Computed properties of Co8PdPtNi4 (Pm)

This crystal was modelled from Co4PtNi2 (R3m; itself made from Co by substitution) by replacing 50% of the Pt by Pd in an ordered pattern.

How was it computed?
VASP relaxed the cell in r2SCAN, with PBE PAW potentials (Co, Ni, Pd, Pt), a 450 eV cutoff, Gaussian smearing of 0.1 eV. A copy was also relaxed with PBEsol (VASP).

Computing times, on virtual CPUs of a shared Intel Xeon server
Method | k-points | One run
r2SCAN (VASP) | 14×8×3 | 17 min on 16 CPUs
PBEsol (VASP) | 14×8×3 | 6.1 min on 16 CPUs
v2-sregTM (VASP) | 14×8×3 | 14 min on 16 CPUs
One run is the wall time to compute the 14-atom cell from scratch, at fixed geometry with those k-points, plus any analysis of its bands, orbitals and charges, which differs between methods.

r2SCAN tends to overstate a metal's moments. The spins were started parallel, and another order may lie lower.

Where are the atoms?
data_Co8PdPtNi4
_symmetry_space_group_name_H-M 'Pm'
_symmetry_Int_Tables_number 6
_cell_length_a 4.41
_cell_length_b 2.544
_cell_length_c 14.446
_cell_angle_alpha 90
_cell_angle_beta 95.83
_cell_angle_gamma 90
loop_
_atom_site_label
_atom_site_fract_x
_atom_site_fract_y
_atom_site_fract_z
Co1 0.7169 0 0.1543
Co2 0.2198 0.5 0.1555
Co3 0.8564 0 0.569
Co4 0.3564 0.5 0.5688
Co5 0.0695 0.5 0.7081
Co6 0.5685 0 0.708
Co7 0.2826 0 0.8456
Co8 0.7804 0.5 0.8444
Ni1 0.9304 0.5 0.2915
Ni2 0.431 0 0.2919
Ni3 0.1437 0 0.4308
Ni4 0.6443 0.5 0.4309
Pd1 0.0001 0 0.0006
Pt1 0.5001 0.5 0.0006

What is known of its stability?
At 0 K, the machine-learned potential PET-OMat-S finds no imaginary vibration at the zone centre. In r2SCAN it is unstable against its elements.

What does the calculation predict?
Property | Method and value
Formation energy (eV/atom) | r2SCAN gives 0.044, PBEsol gives 0.064
Spin moment per atom (μB) | r2SCAN gives 1.30, PBEsol gives 1.18
Volume per atom (Å³) | r2SCAN gives 11.52, PBEsol gives 11.21

It has no band gap in r2SCAN, and the states at the Fermi level are mainly Co d and Ni d.